Relaxed structures: IrCo2Pt

Biaxial strain was applied to IrCo2Pt in the (001) plane. Positive strain is tensile. Indices refer to the conventional cell of the ordered crystal (C2/m). The atoms and the rest of the lattice relaxed, so that the only stress is the imposed one.

IrCo2Pt (C2/m), -1% biaxial strain in the (001) plane, spin-polarized, relaxed in PBEsol (VASP):
{"group": "C2/m", "cell": {"a": 8.459, "b": 2.62, "c": 4.63, "beta": 99.85}, "sites": [["Co", "4i", 0.2483, 0, 0.2373], ["Ir", "2b", 0, 0.5, 0], ["Pt", "2c", 0, 0, 0.5]]}

IrCo2Pt (C2/m), +1% biaxial strain in the (001) plane, spin-polarized, relaxed in PBEsol (VASP):
{"group": "C2/m", "cell": {"a": 8.63, "b": 2.672, "c": 4.575, "beta": 100.88}, "sites": [["Co", "4i", 0.2481, 0, 0.2364], ["Ir", "2b", 0, 0.5, 0], ["Pt", "2c", 0, 0, 0.5]]}

IrCo2Pt (C2/m), +2% biaxial strain in the (001) plane, spin-polarized, relaxed in PBEsol (VASP):
{"group": "C2/m", "cell": {"a": 8.716, "b": 2.699, "c": 4.55, "beta": 101.46}, "sites": [["Co", "4i", 0.2479, 0, 0.2357], ["Ir", "2b", 0, 0.5, 0], ["Pt", "2c", 0, 0, 0.5]]}

IrCo2Pt (C2/m), +2% biaxial strain in the (001) plane, other dimensions held, spin-polarized, relaxed in PBEsol (VASP):
{"group": "C2/m", "cell": {"a": 8.716, "b": 2.699, "c": 4.605, "beta": 100.54}, "sites": [["Co", "4i", 0.2479, 0, 0.2341], ["Ir", "2b", 0, 0.5, 0], ["Pt", "2c", 0, 0, 0.5]]}
